Relaxed structures: Ge2SiN4

A uniaxial stress strained Ge2SiN4 along [001]. Positive strain is tensile. Indices refer to the conventional cell of the ordered crystal (P21/m). On the hexagonal axes of the simpler crystal in which Si and Ge aren't told apart, [001] is of the type <11-20>. The atoms and the rest of the lattice relaxed, so that the only stress is the imposed one.

Ge2SiN4 (P21/m), +1% uniaxial strain along [001], relaxed in PBE (Quantum ESPRESSO):
{"group": "P2_1/m", "cell": {"a": 7.938, "b": 3.044, "c": 8.001, "beta": 119.29}, "sites": [["Ge", "2e", 0.225, 0.75, 0.8232], ["Ge", "2e", 0.406, 0.25, 0.2381], ["N", "2e", 0.0431, 0.25, 0.3417], ["N", "2e", 0.2975, 0.25, 0.9722], ["N", "2e", 0.3247, 0.75, 0.3078], ["N", "2e", 0.3276, 0.75, 0.6587], ["Si", "2e", 0.1757, 0.75, 0.4112]]}

Ge2SiN4 (P21/m), +2% uniaxial strain along [001], relaxed in PBE (Quantum ESPRESSO):
{"group": "P2_1/m", "cell": {"a": 7.932, "b": 3.042, "c": 7.993, "beta": 118.56}, "sites": [["Ge", "2e", 0.2222, 0.75, 0.8236], ["Ge", "2e", 0.4077, 0.25, 0.2385], ["N", "2e", 0.0441, 0.25, 0.3425], ["N", "2e", 0.2953, 0.25, 0.9727], ["N", "2e", 0.3266, 0.75, 0.6593], ["N", "2e", 0.3271, 0.75, 0.3096], ["Si", "2e", 0.1767, 0.75, 0.4129]]}

Ge2SiN4 (P21/m), +3% uniaxial strain along [001], relaxed in PBE (Quantum ESPRESSO):
{"group": "P2_1/m", "cell": {"a": 7.927, "b": 3.039, "c": 7.984, "beta": 117.84}, "sites": [["Ge", "2e", 0.2197, 0.75, 0.8241], ["Ge", "2e", 0.4093, 0.25, 0.2389], ["N", "2e", 0.045, 0.25, 0.343], ["N", "2e", 0.2933, 0.25, 0.9732], ["N", "2e", 0.3256, 0.75, 0.6596], ["N", "2e", 0.3293, 0.75, 0.3113], ["Si", "2e", 0.1776, 0.75, 0.4142]]}

Ge2SiN4 (P21/m), +3% uniaxial strain along [001], other dimensions held, relaxed in PBE (Quantum ESPRESSO):
{"group": "P2_1/m", "cell": {"a": 8.003, "b": 3.047, "c": 8.071, "beta": 118.53}, "sites": [["Ge", "2e", 0.2212, 0.75, 0.822], ["Ge", "2e", 0.4075, 0.25, 0.237], ["N", "2e", 0.0451, 0.25, 0.3428], ["N", "2e", 0.2948, 0.25, 0.9715], ["N", "2e", 0.3267, 0.75, 0.6589], ["N", "2e", 0.3272, 0.75, 0.3089], ["Si", "2e", 0.1782, 0.75, 0.413]]}
